Relaxed structures: Ba2ZrSnO6

A uniaxial stress strained Ba2ZrSnO6 along [100]. Positive strain is tensile. The atoms and the rest of the lattice relaxed, so that the only stress is the imposed one.

Ba2ZrSnO6 (P4/mmm), relaxed in rSCAN (VASP):
{"group": "P4/mmm", "cell": {"a": 4.174, "c": 8.285}, "sites": [["Ba", "2h", 0.5, 0.5, 0.2539], ["O", "2e", 0, 0.5, 0.5], ["O", "2f", 0, 0.5, 0], ["O", "2g", 0, 0, 0.2533], ["Sn", "1b", 0, 0, 0.5], ["Zr", "1a", 0, 0, 0]]}

Ba2ZrSnO6 (P4/mmm), relaxed in WC (SIESTA):
{"group": "P4/mmm", "cell": {"a": 4.183, "c": 8.296}, "sites": [["Ba", "2h", 0.5, 0.5, 0.2534], ["O", "2e", 0, 0.5, 0.5], ["O", "2f", 0, 0.5, 0], ["O", "2g", 0, 0, 0.251], ["Sn", "1b", 0, 0, 0.5], ["Zr", "1a", 0, 0, 0]]}

Ba2ZrSnO6 (P4/mmm), -0.5% uniaxial strain along [100], relaxed in r2SCAN (VASP):
{"group": "Pmmm", "cell": {"a": 4.161, "b": 4.187, "c": 8.31}, "sites": [["Ba", "2t", 0.5, 0.5, 0.2536], ["O", "1b", 0.5, 0, 0], ["O", "1d", 0.5, 0, 0.5], ["O", "1e", 0, 0.5, 0], ["O", "1g", 0, 0.5, 0.5], ["O", "2q", 0, 0, 0.2531], ["Sn", "1c", 0, 0, 0.5], ["Zr", "1a", 0, 0, 0]]}

Ba2ZrSnO6 (P4/mmm), -0.5% uniaxial strain along [100], relaxed in PBEsol (VASP):
{"group": "Pmmm", "cell": {"a": 4.145, "b": 4.17, "c": 8.269}, "sites": [["Ba", "2t", 0.5, 0.5, 0.2531], ["O", "1b", 0.5, 0, 0], ["O", "1d", 0.5, 0, 0.5], ["O", "1e", 0, 0.5, 0], ["O", "1g", 0, 0.5, 0.5], ["O", "2q", 0, 0, 0.2522], ["Sn", "1c", 0, 0, 0.5], ["Zr", "1a", 0, 0, 0]]}

Ba2ZrSnO6 (P4/mmm), -0.5% uniaxial strain along [100], relaxed in rSCAN (VASP):
{"group": "Pmmm", "cell": {"a": 4.153, "b": 4.179, "c": 8.294}, "sites": [["Ba", "2t", 0.5, 0.5, 0.2539], ["O", "1b", 0.5, 0, 0], ["O", "1d", 0.5, 0, 0.5], ["O", "1e", 0, 0.5, 0], ["O", "1g", 0, 0.5, 0.5], ["O", "2q", 0, 0, 0.2533], ["Sn", "1c", 0, 0, 0.5], ["Zr", "1a", 0, 0, 0]]}

Ba2ZrSnO6 (P4/mmm), -0.5% uniaxial strain along [100], relaxed in WC (SIESTA):
{"group": "Pmmm", "cell": {"a": 4.162, "b": 4.186, "c": 8.306}, "sites": [["Ba", "2t", 0.5, 0.5, 0.2533], ["O", "1b", 0.5, 0, 0], ["O", "1d", 0.5, 0, 0.5], ["O", "1e", 0, 0.5, 0], ["O", "1g", 0, 0.5, 0.5], ["O", "2q", 0, 0, 0.251], ["Sn", "1c", 0, 0, 0.5], ["Zr", "1a", 0, 0, 0]]}

Ba2ZrSnO6 (P4/mmm), +0.5% uniaxial strain along [100], relaxed in r2SCAN (VASP):
{"group": "Pmmm", "cell": {"a": 4.178, "b": 4.203, "c": 8.292}, "sites": [["Ba", "2t", 0.5, 0.5, 0.2536], ["O", "1b", 0.5, 0, 0], ["O", "1d", 0.5, 0, 0.5], ["O", "1e", 0, 0.5, 0], ["O", "1g", 0, 0.5, 0.5], ["O", "2q", 0, 0, 0.2531], ["Sn", "1c", 0, 0, 0.5], ["Zr", "1a", 0, 0, 0]]}

Ba2ZrSnO6 (P4/mmm), +0.5% uniaxial strain along [100], relaxed in PBEsol (VASP):
{"group": "Pmmm", "cell": {"a": 4.161, "b": 4.186, "c": 8.251}, "sites": [["Ba", "2t", 0.5, 0.5, 0.2531], ["O", "1b", 0.5, 0, 0], ["O", "1d", 0.5, 0, 0.5], ["O", "1e", 0, 0.5, 0], ["O", "1g", 0, 0.5, 0.5], ["O", "2q", 0, 0, 0.2522], ["Sn", "1c", 0, 0, 0.5], ["Zr", "1a", 0, 0, 0]]}

Ba2ZrSnO6 (P4/mmm), +0.5% uniaxial strain along [100], relaxed in rSCAN (VASP):
{"group": "Pmmm", "cell": {"a": 4.17, "b": 4.195, "c": 8.275}, "sites": [["Ba", "2t", 0.5, 0.5, 0.2539], ["O", "1b", 0.5, 0, 0], ["O", "1d", 0.5, 0, 0.5], ["O", "1e", 0, 0.5, 0], ["O", "1g", 0, 0.5, 0.5], ["O", "2q", 0, 0, 0.2534], ["Sn", "1c", 0, 0, 0.5], ["Zr", "1a", 0, 0, 0]]}

Ba2ZrSnO6 (P4/mmm), +0.5% uniaxial strain along [100], relaxed in WC (SIESTA):
{"group": "Pmmm", "cell": {"a": 4.179, "b": 4.203, "c": 8.287}, "sites": [["Ba", "2t", 0.5, 0.5, 0.2534], ["O", "1b", 0.5, 0, 0], ["O", "1d", 0.5, 0, 0.5], ["O", "1e", 0, 0.5, 0], ["O", "1g", 0, 0.5, 0.5], ["O", "2q", 0, 0, 0.251], ["Sn", "1c", 0, 0, 0.5], ["Zr", "1a", 0, 0, 0]]}

Ba2ZrSnO6 (P4/mmm), +1% uniaxial strain along [100], relaxed in r2SCAN (VASP):
{"group": "Pmmm", "cell": {"a": 4.173, "b": 4.224, "c": 8.283}, "sites": [["Ba", "2t", 0.5, 0.5, 0.2537], ["O", "1b", 0.5, 0, 0], ["O", "1d", 0.5, 0, 0.5], ["O", "1e", 0, 0.5, 0], ["O", "1g", 0, 0.5, 0.5], ["O", "2q", 0, 0, 0.2531], ["Sn", "1c", 0, 0, 0.5], ["Zr", "1a", 0, 0, 0]]}

Ba2ZrSnO6 (P4/mmm), +1% uniaxial strain along [100], relaxed in PBEsol (VASP):
{"group": "Pmmm", "cell": {"a": 4.157, "b": 4.207, "c": 8.243}, "sites": [["Ba", "2t", 0.5, 0.5, 0.2532], ["O", "1b", 0.5, 0, 0], ["O", "1d", 0.5, 0, 0.5], ["O", "1e", 0, 0.5, 0], ["O", "1g", 0, 0.5, 0.5], ["O", "2q", 0, 0, 0.2522], ["Sn", "1c", 0, 0, 0.5], ["Zr", "1a", 0, 0, 0]]}

Ba2ZrSnO6 (P4/mmm), +1% uniaxial strain along [100], relaxed in rSCAN (VASP):
{"group": "Pmmm", "cell": {"a": 4.165, "b": 4.216, "c": 8.266}, "sites": [["Ba", "2t", 0.5, 0.5, 0.2539], ["O", "1b", 0.5, 0, 0], ["O", "1d", 0.5, 0, 0.5], ["O", "1e", 0, 0.5, 0], ["O", "1g", 0, 0.5, 0.5], ["O", "2q", 0, 0, 0.2534], ["Sn", "1c", 0, 0, 0.5], ["Zr", "1a", 0, 0, 0]]}

Ba2ZrSnO6 (P4/mmm), +1% uniaxial strain along [100], relaxed in WC (SIESTA):
{"group": "Pmmm", "cell": {"a": 4.174, "b": 4.224, "c": 8.28}, "sites": [["Ba", "2t", 0.5, 0.5, 0.2533], ["O", "1b", 0.5, 0, 0], ["O", "1d", 0.5, 0, 0.5], ["O", "1e", 0, 0.5, 0], ["O", "1g", 0, 0.5, 0.5], ["O", "2q", 0, 0, 0.251], ["Sn", "1c", 0, 0, 0.5], ["Zr", "1a", 0, 0, 0]]}

Ba2ZrSnO6 (P4/mmm), +1% uniaxial strain along [100], other dimensions held, relaxed in r2SCAN (VASP):
{"group": "Pmmm", "cell": {"a": 4.182, "b": 4.224, "c": 8.301}, "sites": [["Ba", "2t", 0.5, 0.5, 0.2537], ["O", "1b", 0.5, 0, 0], ["O", "1d", 0.5, 0, 0.5], ["O", "1e", 0, 0.5, 0], ["O", "1g", 0, 0.5, 0.5], ["O", "2q", 0, 0, 0.2531], ["Sn", "1c", 0, 0, 0.5], ["Zr", "1a", 0, 0, 0]]}

Ba2ZrSnO6 (P4/mmm), +1% uniaxial strain along [100], other dimensions held, relaxed in PBEsol (VASP):
{"group": "Pmmm", "cell": {"a": 4.166, "b": 4.207, "c": 8.26}, "sites": [["Ba", "2t", 0.5, 0.5, 0.2532], ["O", "1b", 0.5, 0, 0], ["O", "1d", 0.5, 0, 0.5], ["O", "1e", 0, 0.5, 0], ["O", "1g", 0, 0.5, 0.5], ["O", "2q", 0, 0, 0.2522], ["Sn", "1c", 0, 0, 0.5], ["Zr", "1a", 0, 0, 0]]}

Ba2ZrSnO6 (P4/mmm), +1% uniaxial strain along [100], other dimensions held, relaxed in rSCAN (VASP):
{"group": "Pmmm", "cell": {"a": 4.174, "b": 4.216, "c": 8.285}, "sites": [["Ba", "2t", 0.5, 0.5, 0.2539], ["O", "1b", 0.5, 0, 0], ["O", "1d", 0.5, 0, 0.5], ["O", "1e", 0, 0.5, 0], ["O", "1g", 0, 0.5, 0.5], ["O", "2q", 0, 0, 0.2534], ["Sn", "1c", 0, 0, 0.5], ["Zr", "1a", 0, 0, 0]]}

Ba2ZrSnO6 (P4/mmm), +1% uniaxial strain along [100], other dimensions held, relaxed in WC (SIESTA):
{"group": "Pmmm", "cell": {"a": 4.183, "b": 4.224, "c": 8.296}, "sites": [["Ba", "2t", 0.5, 0.5, 0.2534], ["O", "1b", 0.5, 0, 0], ["O", "1d", 0.5, 0, 0.5], ["O", "1e", 0, 0.5, 0], ["O", "1g", 0, 0.5, 0.5], ["O", "2q", 0, 0, 0.251], ["Sn", "1c", 0, 0, 0.5], ["Zr", "1a", 0, 0, 0]]}
